Relaxed structures: Rh2P

In Rh2P, every Rh atom was replaced by Co or Ir. Each began in the structure of Rh2P, and the atoms and the lattice relaxed within its symmetry.

Co2P (Fm-3m), held on the lattice of Rh2P, spin-polarized, relaxed in PBE (VASP):
{"group": "Fm-3m", "cell": {"a": 5.543}, "sites": [["Co", "8c", 0.25, 0.25, 0.25], ["P", "4a", 0, 0, 0]]}
